Relaxed structures: Ca2TiFeO6

In Ca2TiFeO6, every Fe atom was replaced by V, Mn, Co or Ru. Each began in the structure of Ca2TiFeO6, and the atoms and the lattice relaxed within its symmetry.

Ca2TiFeO6 (P4/mmm), spin-polarized, unstable to distortion according to a learned potential, relaxed in PBEsol (Quantum ESPRESSO):
{"group": "P4/mmm", "cell": {"a": 5.291, "c": 3.819}, "sites": [["Ca", "2e", 0, 0.5, 0.5], ["Fe", "1a", 0, 0, 0], ["O", "1b", 0, 0, 0.5], ["O", "1d", 0.5, 0.5, 0.5], ["O", "4j", 0.2446, 0.2446, 0], ["Ti", "1c", 0.5, 0.5, 0]]}

Ca2TiVO6 (P4/mmm), unstable to distortion according to a learned potential, relaxed in PBEsol (Quantum ESPRESSO) (doubtful):
{"group": "P4/mmm", "cell": {"a": 5.374, "c": 3.8}, "sites": [["Ca", "2e", 0, 0.5, 0.5], ["O", "1b", 0, 0, 0.5], ["O", "1d", 0.5, 0.5, 0.5], ["O", "4j", 0.2463, 0.2463, 0], ["Ti", "1c", 0.5, 0.5, 0], ["V", "1a", 0, 0, 0]]}
